Relaxed structures: Te4O9

In Te4O9, one Te atom in 16 (6-fold site) was replaced by Hf or Ir. All runs used one cell of 52 atoms, in which the atoms and the lattice relaxed.

Te4O9 (R-3), relaxed in rVV10:
{"group": "R-3", "cell": {"a": 9.514, "c": 14.432}, "sites": [["O", "18f", 0.0216, 0.1745, 0.2637], ["O", "18f", 0.0285, 0.7707, 0.548], ["O", "18f", 0.0365, 0.1817, 0.9016], ["Te", "6c", 0, 0, 0.183], ["Te", "18f", 0.0227, 0.285, 0.5823]]}

Hf substituting for Te (6-fold site) in Te4O9 (R-3), 1 in 16, spin-polarized, relaxed in r2SCAN+rVV10:
{"group": "R3", "cell": {"a": 9.38, "c": 28.725}, "sites": [["Hf", "3a", 0, 0, 0.9108], ["O", "9b", 0.0152, 0.8318, 0.8677], ["O", "9b", 0.0161, 0.8436, 0.3706], ["O", "9b", 0.0319, 0.2617, 0.2255], ["O", "9b", 0.0341, 0.2637, 0.7266], ["O", "9b", 0.0343, 0.8547, 0.5493], ["O", "9b", 0.0366, 0.8564, 0.0516], ["O", "9b", 0.1069, 0.6984, 0.4388], ["O", "9b", 0.1087, 0.6974, 0.9392], ["O", "9b", 0.1715, 0.475, 0.6185], ["O", "9b", 0.1752, 0.022, 0.1313], ["O", "9b", 0.1759, 0.03, 0.6298], ["O", "9b", 0.179, 0.0309, 0.4506], ["Te", "3a", 0, 0, 0.0927], ["Te", "3a", 0, 0, 0.4093], ["Te", "3a", 0, 0, 0.5905], ["Te", "9b", 0.0194, 0.7325, 0.2093], ["Te", "9b", 0.0253, 0.7347, 0.7089], ["Te", "9b", 0.0689, 0.3889, 0.9574], ["Te", "9b", 0.0719, 0.3826, 0.4571]]}

Hf substituting for Te (6-fold site) in Te4O9 (R-3), 1 in 16, spin-polarized, relaxed in rVV10:
{"group": "R3", "cell": {"a": 9.56, "c": 28.669}, "sites": [["Hf", "3a", 0, 0, 0.0883], ["O", "9b", 0.0245, 0.1759, 0.8671], ["O", "9b", 0.0269, 0.7763, 0.727], ["O", "9b", 0.0289, 0.1902, 0.046], ["O", "9b", 0.0296, 0.7738, 0.2273], ["O", "9b", 0.0317, 0.1761, 0.3676], ["O", "9b", 0.0344, 0.1811, 0.5489], ["O", "9b", 0.0981, 0.4031, 0.4424], ["O", "9b", 0.1026, 0.4039, 0.9411], ["O", "9b", 0.1676, 0.6817, 0.7988], ["O", "9b", 0.1738, 0.1545, 0.6319], ["O", "9b", 0.1827, 0.1425, 0.9494], ["O", "9b", 0.1831, 0.1441, 0.4509], ["Te", "3a", 0, 0, 0.4091], ["Te", "3a", 0, 0, 0.5917], ["Te", "3a", 0, 0, 0.9072], ["Te", "9b", 0.0137, 0.277, 0.7094], ["Te", "9b", 0.0236, 0.2845, 0.2089], ["Te", "9b", 0.0654, 0.6851, 0.4592], ["Te", "9b", 0.0705, 0.6943, 0.9589]]}

Ir substituting for Te (6-fold site) in Te4O9 (R-3), 1 in 16, spin-polarized, relaxed in r2SCAN+rVV10:
{"group": "R3", "cell": {"a": 9.333, "c": 28.737}, "sites": [["Ir", "3a", 0, 0, 0.9074], ["O", "9b", 0.0189, 0.8454, 0.3707], ["O", "9b", 0.0216, 0.8481, 0.8692], ["O", "9b", 0.0306, 0.2583, 0.7273], ["O", "9b", 0.0311, 0.2588, 0.2267], ["O", "9b", 0.033, 0.8533, 0.0499], ["O", "9b", 0.0345, 0.8542, 0.5497], ["O", "9b", 0.1038, 0.6994, 0.9394], ["O", "9b", 0.1047, 0.6976, 0.4402], ["O", "9b", 0.174, 0.0194, 0.1301], ["O", "9b", 0.1746, 0.0216, 0.63], ["O", "9b", 0.1798, 0.0326, 0.451], ["O", "9b", 0.1818, 0.0357, 0.9489], ["Te", "3a", 0, 0, 0.0911], ["Te", "3a", 0, 0, 0.4097], ["Te", "3a", 0, 0, 0.5912], ["Te", "9b", 0.021, 0.7362, 0.7096], ["Te", "9b", 0.0243, 0.7389, 0.2093], ["Te", "9b", 0.0689, 0.3776, 0.9572], ["Te", "9b", 0.0709, 0.3826, 0.4578]]}

Ir substituting for Te (6-fold site) in Te4O9 (R-3), 1 in 16, spin-polarized, relaxed in rVV10:
{"group": "R3", "cell": {"a": 9.515, "c": 28.658}, "sites": [["Ir", "3a", 0, 0, 0.0931], ["O", "9b", 0.0224, 0.1748, 0.8679], ["O", "9b", 0.0235, 0.1753, 0.368], ["O", "9b", 0.0295, 0.7698, 0.2253], ["O", "9b", 0.0311, 0.7686, 0.726], ["O", "9b", 0.0371, 0.1825, 0.5485], ["O", "9b", 0.0387, 0.1826, 0.051], ["O", "9b", 0.106, 0.4109, 0.4406], ["O", "9b", 0.106, 0.4111, 0.94], ["O", "9b", 0.1744, 0.1522, 0.6317], ["O", "9b", 0.1744, 0.148, 0.1326], ["O", "9b", 0.1818, 0.1457, 0.9513], ["O", "9b", 0.183, 0.1451, 0.4512], ["Te", "3a", 0, 0, 0.4083], ["Te", "3a", 0, 0, 0.5909], ["Te", "3a", 0, 0, 0.9087], ["Te", "9b", 0.0231, 0.2846, 0.2079], ["Te", "9b", 0.0268, 0.2904, 0.7086], ["Te", "9b", 0.0705, 0.6879, 0.9578], ["Te", "9b", 0.0724, 0.6906, 0.458]]}
